Crystal record: YHfAl (P4/nmm)

The starting structure is a calculated one from the Alexandria database (agm001019901).

Structure relaxed by r2SCAN in our DFT code. Relaxed separately: the hybrid HSE06 (our DFT code).

Computing times, on virtual CPUs of a shared AMD EPYC server
Method | k-points | One run
r2SCAN (our DFT code) | 10×10×5 | 58 s on 1 CPU
OFR2 (VASP) | 10×10×5 | not given
r2SCAN+SOC (our DFT code) | 10×10×5 | 73 s on 2 CPUs
HSE06 (our DFT code) | 8×8×4 | 68 s on 4 CPUs
HSE12s+SOC (our DFT code) | 8×8×4 | 2.7 min on 16 CPUs
One run is the wall time to compute the 6-atom cell from scratch, at fixed geometry with those k-points, plus any analysis of its bands, orbitals and charges, which differs between methods.

The plasma energy is the unscreened one, from the bands' slopes on the Fermi surface, which was sampled on a fine grid of its own, and not on the k-mesh. It is not the plasmon's energy, which is shifted by transitions between bands. Among metals that have been measured, Drude fits to optical data mostly come within 10% of such values for simple and noble metals. They are up to about 40% lower for transition metals and their compounds, and lower still for strongly correlated ones. The mean over directions is a root mean square. Spin-orbit coupling can matter with Hf: in tests on metals with 5d elements, it lowered the plasma energy by 5% typically and 17% at most. The resistivity is only the part that phonons cause in a perfect, ordered crystal, by the Boltzmann equation with harmonic phonons and no thermal expansion. In tests, half of 74 compounds measured 1.1 to 2 times r2SCAN's value, or 1.2 to 2.1 times PBEsol's, in part from their defects. A quarter measured more, carbides often several times as much, and a few about a third less than was computed. Spin-orbit coupling is left out, and can matter with Hf: in tests with Ta, W, Re, Ir and Pt, leaving it out put the resistivity 4 to 36% low. With a mean free path under about 3 nm a real metal's resistivity begins to saturate. That is left out, and may be why PBEsol puts titanium's and vanadium's about 25% high. Vanadium's is 60% high in r2SCAN, which makes its coupling too strong. The mean over directions is the inverse of the mean conductivity, and is near a polycrystal's value. HSE06 tends to make a metal's bands too wide and its moments too large, so a GGA is often nearer to measurement.

Property | r2SCAN | HSE06
Formation energy (eV/atom) | −0.283 | −0.293
Volume per atom (Å³) | 24.59 | 24.76
Resistivity from phonons at 300 K (mean over directions), in μΩ cm | 77.0 | n/a
Drude plasma energy (mean over directions), in eV | 2.74 | n/a

It has no band gap in r2SCAN, and the states at the Fermi level are mainly Hf d and Y d. It has none in HSE06 or HSE12s+SOC either.

At 0 K, r2SCAN finds no imaginary vibration in a supercell of 108 atoms.

{"space_group": "P4/nmm (No. 129, origin choice 1)", "abc_angstrom": [4.303, 4.303, 7.969], "angles": [90, 90, 90], "sites": [["Al", "2c", 0, 0.5, 0.2497], ["Y", "2c", 0.5, 0, 0.3419], ["Hf", "2a", 0, 0, 0]]}